Relaxed structures: La2Cu4AlSn3

In La2Cu4AlSn3, one Sn atom in 9 (4-fold site) was replaced by Zn, Ga or In. All runs used one cell of 30 atoms, in which the atoms and the lattice relaxed.

La2Cu4AlSn3 (C222), relaxed in r2SCAN:
{"group": "C222", "cell": {"a": 6.204, "b": 6.207, "c": 10.727}, "sites": [["Al", "2c", 0, 0.5, 0.5], ["Cu", "2a", 0, 0, 0], ["Cu", "2b", 0, 0.5, 0], ["Cu", "4k", 0.25, 0.25, 0.371], ["La", "4k", 0.25, 0.25, 0.7545], ["Sn", "2d", 0, 0, 0.5], ["Sn", "4k", 0.25, 0.25, 0.1302]]}

La2Cu4AlSn3 (C222), relaxed in PBEsol:
{"group": "C222", "cell": {"a": 6.153, "b": 6.156, "c": 10.603}, "sites": [["Al", "2c", 0, 0.5, 0.5], ["Cu", "2a", 0, 0, 0], ["Cu", "2b", 0, 0.5, 0], ["Cu", "4k", 0.25, 0.25, 0.3709], ["La", "4k", 0.25, 0.25, 0.7545], ["Sn", "2d", 0, 0, 0.5], ["Sn", "4k", 0.25, 0.25, 0.1306]]}

La2Cu4AlSn3 (started in C222), relaxed in r2SCAN+SOC:
{"group": "P-4m2", "cell": {"a": 4.386, "c": 10.732}, "sites": [["Al", "1c", 0.5, 0.5, 0.5], ["Cu", "1a", 0, 0, 0], ["Cu", "1b", 0.5, 0.5, 0], ["Cu", "2g", 0, 0.5, 0.629], ["La", "2g", 0, 0.5, 0.2456], ["Sn", "1d", 0, 0, 0.5], ["Sn", "2g", 0, 0.5, 0.8698]]}

La2Cu4AlSn3 (C222), relaxed in HSE06:
{"group": "C222", "cell": {"a": 6.213, "b": 6.214, "c": 10.797}, "sites": [["Al", "2c", 0, 0.5, 0.5], ["Cu", "2a", 0, 0, 0], ["Cu", "2b", 0, 0.5, 0], ["Cu", "4k", 0.25, 0.25, 0.3701], ["La", "4k", 0.25, 0.25, 0.7552], ["Sn", "2d", 0, 0, 0.5], ["Sn", "4k", 0.25, 0.25, 0.1306]]}

La2Cu4AlSn3 (C222), relaxed in HSE12:
{"group": "C222", "cell": {"a": 6.208, "b": 6.209, "c": 10.803}, "sites": [["Al", "2c", 0, 0.5, 0.5], ["Cu", "2a", 0, 0, 0], ["Cu", "2b", 0, 0.5, 0], ["Cu", "4k", 0.25, 0.25, 0.3698], ["La", "4k", 0.25, 0.25, 0.7554], ["Sn", "2d", 0, 0, 0.5], ["Sn", "4k", 0.25, 0.25, 0.1304]]}

Zn substituting for Sn (4-fold site) in La2Cu4AlSn3 (C222), 1 in 9, relaxed in r2SCAN:
{"group": "C222", "cell": {"a": 6.233, "b": 18.677, "c": 10.517}, "sites": [["Al", "2c", 0, 0.5, 0.5], ["Al", "4h", 0, 0.1649, 0.5], ["Cu", "2a", 0, 0, 0], ["Cu", "2b", 0, 0.5, 0], ["Cu", "4g", 0, 0.1634, 0], ["Cu", "4g", 0, 0.3365, 0], ["Cu", "4k", 0.25, 0.25, 0.6287], ["Cu", "8l", 0.243, 0.0807, 0.3801], ["La", "4k", 0.25, 0.25, 0.2437], ["La", "8l", 0.25, 0.0841, 0.7499], ["Sn", "4h", 0, 0.3327, 0.5], ["Sn", "4k", 0.25, 0.25, 0.8733], ["Sn", "8l", 0.2489, 0.0818, 0.1353], ["Zn", "2d", 0, 0, 0.5]]}

Zn substituting for Sn (4-fold site) in La2Cu4AlSn3 (C222), 1 in 9, relaxed in PBEsol:
{"group": "C222", "cell": {"a": 6.184, "b": 18.536, "c": 10.389}, "sites": [["Al", "2c", 0, 0.5, 0.5], ["Al", "4h", 0, 0.1655, 0.5], ["Cu", "2a", 0, 0, 0], ["Cu", "2b", 0, 0.5, 0], ["Cu", "4g", 0, 0.1626, 0], ["Cu", "4g", 0, 0.3374, 0], ["Cu", "4k", 0.25, 0.25, 0.6298], ["Cu", "8l", 0.2425, 0.0808, 0.3808], ["La", "4k", 0.25, 0.25, 0.2426], ["La", "8l", 0.2498, 0.0842, 0.7497], ["Sn", "4h", 0, 0.3324, 0.5], ["Sn", "4k", 0.25, 0.25, 0.8743], ["Sn", "8l", 0.249, 0.0815, 0.1366], ["Zn", "2d", 0, 0, 0.5]]}

Zn substituting for Sn (4-fold site) in La2Cu4AlSn3 (C222), 1 in 9, relaxed in r2SCAN+SOC:
{"group": "C222", "cell": {"a": 6.231, "b": 18.674, "c": 10.519}, "sites": [["Al", "2c", 0, 0.5, 0.5], ["Al", "4h", 0, 0.1649, 0.5], ["Cu", "2a", 0, 0, 0], ["Cu", "2b", 0, 0.5, 0], ["Cu", "4g", 0, 0.1634, 0], ["Cu", "4g", 0, 0.3366, 0], ["Cu", "4k", 0.25, 0.25, 0.6288], ["Cu", "8l", 0.2429, 0.0807, 0.38], ["La", "4k", 0.25, 0.25, 0.2438], ["La", "8l", 0.2499, 0.0841, 0.75], ["Sn", "4h", 0, 0.3327, 0.5], ["Sn", "4k", 0.25, 0.25, 0.8733], ["Sn", "8l", 0.2489, 0.0818, 0.1354], ["Zn", "2d", 0, 0, 0.5]]}

Zn substituting for Sn (4-fold site) in La2Cu4AlSn3 (C222), 1 in 9, relaxed in HSE06:
{"group": "C222", "cell": {"a": 6.254, "b": 18.742, "c": 10.564}, "sites": [["Al", "2c", 0, 0.5, 0.5], ["Al", "4h", 0, 0.1658, 0.5], ["Cu", "2a", 0, 0, 0], ["Cu", "2b", 0, 0.5, 0], ["Cu", "4g", 0, 0.1629, 0], ["Cu", "4g", 0, 0.3372, 0], ["Cu", "4k", 0.25, 0.25, 0.6309], ["Cu", "8l", 0.2444, 0.0816, 0.3802], ["La", "4k", 0.25, 0.25, 0.242], ["La", "8l", 0.2483, 0.4152, 0.7515], ["Sn", "4h", 0, 0.3316, 0.5], ["Sn", "4k", 0.25, 0.25, 0.8745], ["Sn", "8l", 0.2479, 0.0815, 0.1367], ["Zn", "2d", 0, 0, 0.5]]}

Ga substituting for Sn (4-fold site) in La2Cu4AlSn3 (C222), 1 in 9, relaxed in r2SCAN:
{"group": "C222", "cell": {"a": 6.207, "b": 18.612, "c": 10.601}, "sites": [["Al", "2c", 0, 0.5, 0.5], ["Al", "4h", 0, 0.165, 0.5], ["Cu", "2a", 0, 0, 0], ["Cu", "2b", 0, 0.5, 0], ["Cu", "4g", 0, 0.1647, 0], ["Cu", "4g", 0, 0.335, 0], ["Cu", "4k", 0.25, 0.25, 0.6281], ["Cu", "8l", 0.2409, 0.0799, 0.3777], ["Ga", "2d", 0, 0, 0.5], ["La", "4k", 0.25, 0.25, 0.2456], ["La", "8l", 0.2482, 0.0833, 0.7499], ["Sn", "4h", 0, 0.3339, 0.5], ["Sn", "4k", 0.25, 0.25, 0.8713], ["Sn", "8l", 0.2495, 0.4174, 0.1335]]}

Ga substituting for Sn (4-fold site) in La2Cu4AlSn3 (C222), 1 in 9, relaxed in PBEsol:
{"group": "C222", "cell": {"a": 6.157, "b": 18.468, "c": 10.47}, "sites": [["Al", "2c", 0, 0.5, 0.5], ["Al", "4h", 0, 0.1655, 0.5], ["Cu", "2a", 0, 0, 0], ["Cu", "2b", 0, 0.5, 0], ["Cu", "4g", 0, 0.1642, 0], ["Cu", "4g", 0, 0.3356, 0], ["Cu", "4k", 0.25, 0.25, 0.6287], ["Cu", "8l", 0.2407, 0.08, 0.3781], ["Ga", "2d", 0, 0, 0.5], ["La", "4k", 0.25, 0.25, 0.2449], ["La", "8l", 0.2483, 0.0834, 0.7498], ["Sn", "4h", 0, 0.3337, 0.5], ["Sn", "4k", 0.25, 0.25, 0.8717], ["Sn", "8l", 0.2494, 0.4176, 0.1346]]}

Ga substituting for Sn (4-fold site) in La2Cu4AlSn3 (C222), 1 in 9, relaxed in r2SCAN+SOC:
{"group": "C222", "cell": {"a": 6.2, "b": 18.58, "c": 10.624}, "sites": [["Al", "2c", 0, 0.5, 0.5], ["Al", "4h", 0, 0.1648, 0.5], ["Cu", "2a", 0, 0, 0], ["Cu", "2b", 0, 0.5, 0], ["Cu", "4g", 0, 0.1649, 0], ["Cu", "4g", 0, 0.3348, 0], ["Cu", "4k", 0.25, 0.25, 0.628], ["Cu", "8l", 0.2409, 0.0799, 0.3772], ["Ga", "2d", 0, 0, 0.5], ["La", "4k", 0.25, 0.25, 0.2461], ["La", "8l", 0.2482, 0.0832, 0.7499], ["Sn", "4h", 0, 0.3341, 0.5], ["Sn", "4k", 0.25, 0.25, 0.8707], ["Sn", "8l", 0.2494, 0.4173, 0.1335]]}

Ga substituting for Sn (4-fold site) in La2Cu4AlSn3 (C222), 1 in 9, relaxed in HSE06:
{"group": "C222", "cell": {"a": 6.223, "b": 18.651, "c": 10.654}, "sites": [["Al", "2c", 0, 0.5, 0.5], ["Al", "4h", 0, 0.1653, 0.5], ["Cu", "2a", 0, 0, 0], ["Cu", "2b", 0, 0.5, 0], ["Cu", "4g", 0, 0.1646, 0], ["Cu", "4g", 0, 0.3351, 0], ["Cu", "4k", 0.25, 0.25, 0.6293], ["Cu", "8l", 0.2414, 0.0802, 0.3771], ["Ga", "2d", 0, 0, 0.5], ["La", "4k", 0.25, 0.25, 0.2445], ["La", "8l", 0.2491, 0.0836, 0.751], ["Sn", "4h", 0, 0.3336, 0.5], ["Sn", "4k", 0.25, 0.25, 0.8714], ["Sn", "8l", 0.2498, 0.4175, 0.1341]]}

In substituting for Sn (4-fold site) in La2Cu4AlSn3 (C222), 1 in 9, relaxed in r2SCAN:
{"group": "C222", "cell": {"a": 6.213, "b": 18.62, "c": 10.722}, "sites": [["Al", "2c", 0, 0.5, 0.5], ["Al", "4h", 0, 0.1653, 0.5], ["Cu", "2a", 0, 0, 0], ["Cu", "2b", 0, 0.5, 0], ["Cu", "4g", 0, 0.1665, 0], ["Cu", "4g", 0, 0.3332, 0], ["Cu", "4k", 0.25, 0.25, 0.6287], ["Cu", "8l", 0.2483, 0.4163, 0.371], ["In", "2d", 0, 0, 0.5], ["La", "4k", 0.25, 0.25, 0.2458], ["La", "8l", 0.2494, 0.4163, 0.7547], ["Sn", "4h", 0, 0.3329, 0.5], ["Sn", "4k", 0.25, 0.25, 0.8695], ["Sn", "8l", 0.2498, 0.0832, 0.1307]]}

In substituting for Sn (4-fold site) in La2Cu4AlSn3 (C222), 1 in 9, relaxed in PBEsol:
{"group": "C222", "cell": {"a": 6.16, "b": 18.46, "c": 10.605}, "sites": [["Al", "2c", 0, 0.5, 0.5], ["Al", "4h", 0, 0.1653, 0.5], ["Cu", "2a", 0, 0, 0], ["Cu", "2b", 0, 0.5, 0], ["Cu", "4g", 0, 0.1665, 0], ["Cu", "4g", 0, 0.3333, 0], ["Cu", "4k", 0.25, 0.25, 0.629], ["Cu", "8l", 0.2483, 0.4163, 0.3707], ["In", "2d", 0, 0, 0.5], ["La", "4k", 0.25, 0.25, 0.2455], ["La", "8l", 0.2494, 0.4163, 0.7549], ["Sn", "4h", 0, 0.3329, 0.5], ["Sn", "4k", 0.25, 0.25, 0.8691], ["Sn", "8l", 0.2497, 0.0832, 0.1311]]}

In substituting for Sn (4-fold site) in La2Cu4AlSn3 (C222), 1 in 9, relaxed in r2SCAN+SOC:
{"group": "C222", "cell": {"a": 6.212, "b": 18.614, "c": 10.721}, "sites": [["Al", "2c", 0, 0.5, 0.5], ["Al", "4h", 0, 0.1652, 0.5], ["Cu", "2a", 0, 0, 0], ["Cu", "2b", 0, 0.5, 0], ["Cu", "4g", 0, 0.1666, 0], ["Cu", "4g", 0, 0.3332, 0], ["Cu", "4k", 0.25, 0.25, 0.6286], ["Cu", "8l", 0.2484, 0.4163, 0.3709], ["In", "2d", 0, 0, 0.5], ["La", "4k", 0.25, 0.25, 0.2459], ["La", "8l", 0.2495, 0.4163, 0.7548], ["Sn", "4h", 0, 0.333, 0.5], ["Sn", "4k", 0.25, 0.25, 0.8694], ["Sn", "8l", 0.2498, 0.0833, 0.1307]]}

In substituting for Sn (4-fold site) in La2Cu4AlSn3 (C222), 1 in 9, relaxed in HSE06:
{"group": "C222", "cell": {"a": 6.223, "b": 18.645, "c": 10.797}, "sites": [["Al", "2c", 0, 0.5, 0.5], ["Al", "4h", 0, 0.1655, 0.5], ["Cu", "2a", 0, 0, 0], ["Cu", "2b", 0, 0.5, 0], ["Cu", "4g", 0, 0.1664, 0], ["Cu", "4g", 0, 0.3334, 0], ["Cu", "4k", 0.25, 0.25, 0.6301], ["Cu", "8l", 0.2482, 0.4161, 0.3701], ["In", "2d", 0, 0, 0.5], ["La", "4k", 0.25, 0.25, 0.245], ["La", "8l", 0.2489, 0.4161, 0.7556], ["Sn", "4h", 0, 0.3327, 0.5], ["Sn", "4k", 0.25, 0.25, 0.8694], ["Sn", "8l", 0.2496, 0.0831, 0.1313]]}

In substituting for Sn (4-fold site) in La2Cu4AlSn3 (C222), 1 in 9, relaxed in HSE12:
{"group": "C222", "cell": {"a": 6.222, "b": 18.643, "c": 10.791}, "sites": [["Al", "2c", 0, 0.5, 0.5], ["Al", "4h", 0, 0.1655, 0.5], ["Cu", "2a", 0, 0, 0], ["Cu", "2b", 0, 0.5, 0], ["Cu", "4g", 0, 0.1662, 0], ["Cu", "4g", 0, 0.3334, 0], ["Cu", "4k", 0.25, 0.25, 0.6304], ["Cu", "8l", 0.2482, 0.416, 0.3701], ["In", "2d", 0, 0, 0.5], ["La", "4k", 0.25, 0.25, 0.2445], ["La", "8l", 0.2487, 0.416, 0.756], ["Sn", "4h", 0, 0.3326, 0.5], ["Sn", "4k", 0.25, 0.25, 0.8698], ["Sn", "8l", 0.2496, 0.0831, 0.1311]]}
